Relaxed structures: Hf5TaC4N2

One point defect at a time was put into Hf5TaC4N2: N vacancy; Hf vacancy (site 3 of 3). The perfect cell has 36 atoms. Its lattice was held, and the atoms relaxed.

Hf5TaC4N2 (P-3m1), relaxed in r2SCAN:
{"group": "P-3m1", "cell": {"a": 3.238, "c": 15.814}, "sites": [["C", "2d", "1/3", "2/3", 0.419], ["C", "2d", "1/3", "2/3", 0.9129], ["Hf", "1a", 0, 0, 0], ["Hf", "2d", "1/3", "2/3", 0.166], ["Hf", "2d", "1/3", "2/3", 0.6601], ["N", "2c", 0, 0, 0.2532], ["Ta", "1b", 0, 0, 0.5]]}

Hf5TaC4N2 (P-3m1), relaxed in PBEsol:
{"group": "P-3m1", "cell": {"a": 3.218, "c": 15.721}, "sites": [["C", "2d", "1/3", "2/3", 0.4194], ["C", "2d", "1/3", "2/3", 0.9134], ["Hf", "1a", 0, 0, 0], ["Hf", "2d", "1/3", "2/3", 0.1665], ["Hf", "2d", "1/3", "2/3", 0.6608], ["N", "2c", 0, 0, 0.2531], ["Ta", "1b", 0, 0, 0.5]]}

A neutral N vacancy in Hf5TaC4N2 (P-3m1), 36-atom cell, relaxed in r2SCAN:
{"group": "P31m", "cell": {"a": 5.609, "c": 15.814}, "sites": [["C", "3c", 0, 0.333, 0.4185], ["C", "3c", 0, 0.3335, 0.913], ["C", "3c", 0, 0.6662, 0.0876], ["C", "3c", 0, 0.6667, 0.5806], ["Hf", "1a", 0, 0, 0.002], ["Hf", "2b", "1/3", "2/3", 0.9997], ["Hf", "3c", 0, 0.3328, 0.6602], ["Hf", "3c", 0, 0.348, 0.1658], ["Hf", "3c", 0, 0.6529, 0.3402], ["Hf", "3c", 0, 0.6671, 0.8346], ["N", "1a", 0, 0, 0.7464], ["N", "2b", "1/3", "2/3", 0.2531], ["N", "2b", "1/3", "2/3", 0.7463], ["Ta", "1a", 0, 0, 0.4976], ["Ta", "2b", "1/3", "2/3", 0.5006]]}

A neutral N vacancy in Hf5TaC4N2 (P-3m1), 36-atom cell, relaxed in PBEsol:
{"group": "P31m", "cell": {"a": 5.574, "c": 15.721}, "sites": [["C", "3c", 0, 0.3332, 0.4186], ["C", "3c", 0, 0.3336, 0.9135], ["C", "3c", 0, 0.6662, 0.0874], ["C", "3c", 0, 0.6668, 0.5804], ["Hf", "1a", 0, 0, 0.0018], ["Hf", "2b", "1/3", "2/3", 0.9994], ["Hf", "3c", 0, 0.3329, 0.6608], ["Hf", "3c", 0, 0.3479, 0.166], ["Hf", "3c", 0, 0.6529, 0.3397], ["Hf", "3c", 0, 0.6671, 0.8342], ["N", "1a", 0, 0, 0.7465], ["N", "2b", "1/3", "2/3", 0.253], ["N", "2b", "1/3", "2/3", 0.7464], ["Ta", "1a", 0, 0, 0.4976], ["Ta", "2b", "1/3", "2/3", 0.5006]]}

A neutral Hf vacancy (site 3 of 3) in Hf5TaC4N2 (P-3m1), 36-atom cell, relaxed in r2SCAN:
{"group": "P31m", "cell": {"a": 5.609, "c": 15.814}, "sites": [["C", "1a", 0, 0, 0.0864], ["C", "1a", 0, 0, 0.5798], ["C", "2b", "1/3", "2/3", 0.0862], ["C", "2b", "1/3", "2/3", 0.5806], ["C", "3c", 0, 0.6568, 0.4218], ["C", "3c", 0, 0.6669, 0.9134], ["Hf", "1a", 0, 0, 0.8341], ["Hf", "2b", "1/3", "2/3", 0.3373], ["Hf", "2b", "1/3", "2/3", 0.8337], ["Hf", "3c", 0, 0.3348, 0.0015], ["Hf", "3c", 0, 0.6654, 0.6611], ["Hf", "3c", 0, 0.6726, 0.171], ["N", "3c", 0, 0.3331, 0.7471], ["N", "3c", 0, 0.3557, 0.2483], ["Ta", "3c", 0, 0.3239, 0.4976]]}

A neutral Hf vacancy (site 3 of 3) in Hf5TaC4N2 (P-3m1), 36-atom cell, relaxed in PBEsol:
{"group": "P31m", "cell": {"a": 5.574, "c": 15.721}, "sites": [["C", "1a", 0, 0, 0.0862], ["C", "1a", 0, 0, 0.5796], ["C", "2b", "1/3", "2/3", 0.0863], ["C", "2b", "1/3", "2/3", 0.5801], ["C", "3c", 0, 0.6588, 0.4215], ["C", "3c", 0, 0.667, 0.9138], ["Hf", "1a", 0, 0, 0.8337], ["Hf", "2b", "1/3", "2/3", 0.3367], ["Hf", "2b", "1/3", "2/3", 0.8334], ["Hf", "3c", 0, 0.3348, 0.0013], ["Hf", "3c", 0, 0.6655, 0.6615], ["Hf", "3c", 0, 0.6727, 0.1709], ["N", "3c", 0, 0.333, 0.7471], ["N", "3c", 0, 0.3535, 0.2489], ["Ta", "3c", 0, 0.3249, 0.4977]]}
